Relaxed structures: Ba2CaWO6

In Ba2CaWO6, a fraction x of the Ba atoms was replaced by Sr. Every composition used one cell of 10 atoms with 2 of these sites, and the atoms and the lattice relaxed.

Ba2CaWO6 (C2/m), relaxed in r2SCAN+rVV10 (our DFT code):
{"group": "C2/m", "cell": {"a": 10.245, "b": 5.911, "c": 5.941, "beta": 125.36}, "sites": [["Ba", "4i", 0.2498, 0, 0.749], ["Ca", "2a", 0, 0, 0], ["O", "4i", 0.2286, 0.5, 0.7662], ["O", "8j", 0.0193, 0.2703, 0.2915], ["W", "2d", 0, 0.5, 0.5]]}

Ba2CaWO6 (C2/m), relaxed in r2SCAN-L (VASP):
{"group": "C2/m", "cell": {"a": 10.291, "b": 5.938, "c": 5.975, "beta": 125.36}, "sites": [["Ba", "4i", 0.2497, 0, 0.7482], ["Ca", "2a", 0, 0, 0], ["O", "4i", 0.2287, 0.5, 0.7724], ["O", "8j", 0.0227, 0.2697, 0.2948], ["W", "2d", 0, 0.5, 0.5]]}

Ba2CaWO6 (C2/m), relaxed in HISS+SOC (our DFT code):
{"group": "C2/m", "cell": {"a": 10.232, "b": 5.904, "c": 5.933, "beta": 125.34}, "sites": [["Ba", "4i", 0.2497, 0, 0.7487], ["Ca", "2a", 0, 0, 0], ["O", "4i", 0.2267, 0.5, 0.7647], ["O", "8j", 0.0196, 0.272, 0.2935], ["W", "2d", 0, 0.5, 0.5]]}

BaSrCaWO6 (Cm), relaxed in r2SCAN (our DFT code):
{"group": "Cm", "cell": {"a": 10.121, "b": 5.87, "c": 5.92, "beta": 125.15}, "sites": [["Ba", "2a", 0.2513, 0.5, 0.2533], ["Ca", "2a", 0.0014, 0, 0.0003], ["O", "2a", 0.2274, 0.5, 0.7846], ["O", "2a", 0.2749, 0, 0.1922], ["O", "4b", 0.0373, 0.2605, 0.3213], ["O", "4b", 0.4607, 0.2231, 0.6953], ["Sr", "2a", 0.2488, 0, 0.7359], ["W", "2a", 0.0001, 0.5, 0.5005]]}

BaSrCaWO6 (Cm), relaxed in PBEsol (our DFT code):
{"group": "Cm", "cell": {"a": 10.052, "b": 5.833, "c": 5.891, "beta": 125.08}, "sites": [["Ba", "2a", 0.2517, 0.5, 0.2549], ["Ca", "2a", 0.0016, 0, 0.0004], ["O", "2a", 0.2278, 0.5, 0.7907], ["O", "2a", 0.2747, 0, 0.1867], ["O", "4b", 0.0406, 0.2592, 0.3242], ["O", "4b", 0.4571, 0.2243, 0.6922], ["Sr", "2a", 0.2488, 0, 0.734], ["W", "2a", 0, 0.5, 0.5005]]}

BaSrCaWO6 (Cm), relaxed in r2SCAN+rVV10 (our DFT code):
{"group": "Cm", "cell": {"a": 10.086, "b": 5.846, "c": 5.903, "beta": 125.2}, "sites": [["Ba", "2a", 0.2511, 0.5, 0.2528], ["Ca", "2a", 0.0016, 0, 0.0005], ["O", "2a", 0.228, 0.5, 0.7852], ["O", "2a", 0.2743, 0, 0.1912], ["O", "4b", 0.0374, 0.2598, 0.3209], ["O", "4b", 0.4607, 0.2236, 0.6957], ["Sr", "2a", 0.2489, 0, 0.7366], ["W", "2a", 0, 0.5, 0.5004]]}

BaSrCaWO6 (Cm), relaxed in r2SCAN-L (VASP):
{"group": "Cm", "cell": {"a": 10.136, "b": 5.878, "c": 5.932, "beta": 125.15}, "sites": [["Ba", "2a", 0.2513, 0.5, 0.2537], ["Ca", "2a", 0.0014, 0, 0.0004], ["O", "2a", 0.2282, 0.5, 0.7878], ["O", "2a", 0.274, 0, 0.19], ["O", "4b", 0.0385, 0.2598, 0.3212], ["O", "4b", 0.4597, 0.2243, 0.6948], ["Sr", "2a", 0.2488, 0, 0.7357], ["W", "2a", 0.5, 0, 0.5004]]}

BaSrCaWO6 (Cm), relaxed in HSE06 (our DFT code):
{"group": "Cm", "cell": {"a": 10.108, "b": 5.867, "c": 5.909, "beta": 125.07}, "sites": [["Ba", "2a", 0.2517, 0.5, 0.2545], ["Ca", "2a", 0.0013, 0, 0.0001], ["O", "2a", 0.2261, 0.5, 0.7858], ["O", "2a", 0.2761, 0, 0.1922], ["O", "4b", 0.0384, 0.2616, 0.323], ["O", "4b", 0.4594, 0.2225, 0.693], ["Sr", "2a", 0.2489, 0, 0.7347], ["W", "2a", 0.0001, 0.5, 0.5006]]}

BaSrCaWO6 (Cm), relaxed in HISS+SOC (our DFT code):
{"group": "Cm", "cell": {"a": 10.075, "b": 5.844, "c": 5.89, "beta": 125.1}, "sites": [["Ba", "2a", 0.2516, 0.5, 0.2538], ["Ca", "2a", 0.0014, 0, 0.0003], ["O", "2a", 0.2259, 0.5, 0.7835], ["O", "2a", 0.2763, 0, 0.1941], ["O", "4b", 0.0373, 0.262, 0.3224], ["O", "4b", 0.4606, 0.222, 0.6937], ["Sr", "2a", 0.2488, 0, 0.7354], ["W", "2a", 0.0002, 0.5, 0.5007]]}

Sr2CaWO6 (C2/m), unstable to distortion according to a learned potential, relaxed in PBEsol (our DFT code):
{"group": "C2/m", "cell": {"a": 9.91, "b": 5.762, "c": 5.827, "beta": 124.66}, "sites": [["Ca", "2a", 0, 0, 0], ["O", "4i", 0.2249, 0.5, 0.818], ["O", "8j", 0.0529, 0.2659, 0.3272], ["Sr", "4i", 0.2472, 0, 0.7324], ["W", "2d", 0, 0.5, 0.5]]}

Sr2CaWO6 (C2/m), unstable to distortion according to a learned potential, relaxed in r2SCAN+rVV10 (our DFT code):
{"group": "C2/m", "cell": {"a": 9.936, "b": 5.766, "c": 5.844, "beta": 124.85}, "sites": [["Ca", "2a", 0, 0, 0], ["O", "4i", 0.2254, 0.5, 0.815], ["O", "8j", 0.0504, 0.2664, 0.325], ["Sr", "4i", 0.2475, 0, 0.7351], ["W", "2d", 0, 0.5, 0.5]]}

Sr2CaWO6 (C2/m), unstable to distortion according to a learned potential, relaxed in r2SCAN-L (VASP):
{"group": "C2/m", "cell": {"a": 9.995, "b": 5.805, "c": 5.87, "beta": 124.82}, "sites": [["Ca", "2a", 0, 0, 0], ["O", "4i", 0.2257, 0.5, 0.8158], ["O", "8j", 0.0507, 0.2662, 0.3248], ["Sr", "4i", 0.2475, 0, 0.7343], ["W", "2d", 0, 0.5, 0.5]]}

Sr2CaWO6 (C2/m), unstable to distortion according to a learned potential, relaxed in HSE06 (our DFT code):
{"group": "C2/m", "cell": {"a": 9.963, "b": 5.793, "c": 5.843, "beta": 124.67}, "sites": [["Ca", "2a", 0, 0, 0], ["O", "4i", 0.2233, 0.5, 0.8139], ["O", "8j", 0.0509, 0.2679, 0.3266], ["Sr", "4i", 0.2472, 0, 0.7329], ["W", "2d", 0, 0.5, 0.5]]}
